Orthorhombic Fe4ZnB4Si from first principles

The starting structure is that of Mn2AlB2 (Cmmm), with Al replaced by equal parts of Zn and Si and Mn replaced by Fe in one ordered arrangement.

Structure relaxed by PBEsol in the program VASP. Also run on that structure: LAK (VASP).

Computing times, on virtual CPUs of a shared server
Method | k-points | One run
PBEsol (VASP) | 11×6×11 | 3.2 min on 4 CPUs
LAK (VASP) | 11×6×11 | 5.8 min on 12 CPUs
One run is the wall time to compute the 10-atom cell from scratch, at fixed geometry with those k-points, plus any analysis of its bands, orbitals and charges, which differs between methods.

The density of states is a broadened average over interpolated bands, and can be 20% or more from the value at the Fermi level itself. The spins were started parallel.

The crystal is orthorhombic (Cmmm). Its primitive cell in extended XYZ format, in Å:
10
Lattice="2.9176 0 0 0 0 5.5991 1.4588 -5.3045 0" pbc="T T T"
B 2.918 -2.17 0
B 1.459 -3.135 0
B 2.918 -2.189 2.8
B 1.459 -3.115 2.8
Si 0 0 0
Fe 1.459 -1.516 1.353
Fe 2.918 -3.788 1.353
Fe 1.459 -1.516 4.246
Fe 2.918 -3.788 4.246
Zn 0 0 2.8

Method | Formation energy (eV/atom) | Spin moment per atom (μB) | Volume per atom (Å³) | Density of states at E_F (states/eV per atom)
PBEsol | −0.333 | 0.47 | 8.67 | 0.50
LAK | n/a | 0.61 | n/a | 0.26

It has no band gap in PBEsol, and the states at the Fermi level are mainly Fe d.